Relaxed structures: Nb2Co

Biaxial strain was applied to Nb2Co in the (0001) plane. Positive strain is tensile. Indices refer to the conventional cell of the ordered crystal (P-3m1). On the cubic axes of the simpler crystal in which Nb and Co aren't told apart, (0001) is of the type {111}. The atoms and the rest of the lattice relaxed, so that the only stress is the imposed one.

Nb2Co (P-3m1), spin-polarized, relaxed in PBEsol (VASP):
{"group": "P-3m1", "cell": {"a": 4.398, "c": 5.381}, "sites": [["Co", "2d", "1/3", "2/3", 0.6622], ["Nb", "1a", 0, 0, 0], ["Nb", "1b", 0, 0, 0.5], ["Nb", "2d", "1/3", "2/3", 0.1752]]}

Nb2Co (P-3m1), spin-polarized, relaxed in WC (GPAW):
{"group": "P-3m1", "cell": {"a": 4.41, "c": 5.392}, "sites": [["Co", "2d", "1/3", "2/3", 0.6617], ["Nb", "1a", 0, 0, 0], ["Nb", "1b", 0, 0, 0.5], ["Nb", "2d", "1/3", "2/3", 0.1749]]}

Nb2Co (P-3m1), -1% biaxial strain in the (0001) plane, spin-polarized, relaxed in PBEsol (VASP):
{"group": "P-3m1", "cell": {"a": 4.354, "c": 5.439}, "sites": [["Co", "2d", "1/3", "2/3", 0.6614], ["Nb", "1a", 0, 0, 0], ["Nb", "1b", 0, 0, 0.5], ["Nb", "2d", "1/3", "2/3", 0.1755]]}

Nb2Co (P-3m1), -2% biaxial strain in the (0001) plane, spin-polarized, relaxed in PBEsol (VASP):
{"group": "P-3m1", "cell": {"a": 4.31, "c": 5.501}, "sites": [["Co", "2d", "1/3", "2/3", 0.661], ["Nb", "1a", 0, 0, 0], ["Nb", "1b", 0, 0, 0.5], ["Nb", "2d", "1/3", "2/3", 0.1759]]}

Nb2Co (P-3m1), -3% biaxial strain in the (0001) plane, spin-polarized, relaxed in PBEsol (VASP):
{"group": "P-3m1", "cell": {"a": 4.266, "c": 5.567}, "sites": [["Co", "2d", "1/3", "2/3", 0.661], ["Nb", "1a", 0, 0, 0], ["Nb", "1b", 0, 0, 0.5], ["Nb", "2d", "1/3", "2/3", 0.1764]]}

Nb2Co (P-3m1), -3% biaxial strain in the (0001) plane, spin-polarized, relaxed in WC (GPAW):
{"group": "P-3m1", "cell": {"a": 4.277, "c": 5.577}, "sites": [["Co", "2d", "1/3", "2/3", 0.66], ["Nb", "1a", 0, 0, 0], ["Nb", "1b", 0, 0, 0.5], ["Nb", "2d", "1/3", "2/3", 0.1759]]}

Nb2Co (P-3m1), -3% biaxial strain in the (0001) plane, other dimensions held, spin-polarized, relaxed in PBEsol (VASP):
{"group": "P-3m1", "cell": {"a": 4.266, "c": 5.381}, "sites": [["Co", "2d", "1/3", "2/3", 0.6618], ["Nb", "1a", 0, 0, 0], ["Nb", "1b", 0, 0, 0.5], ["Nb", "2d", "1/3", "2/3", 0.1755]]}
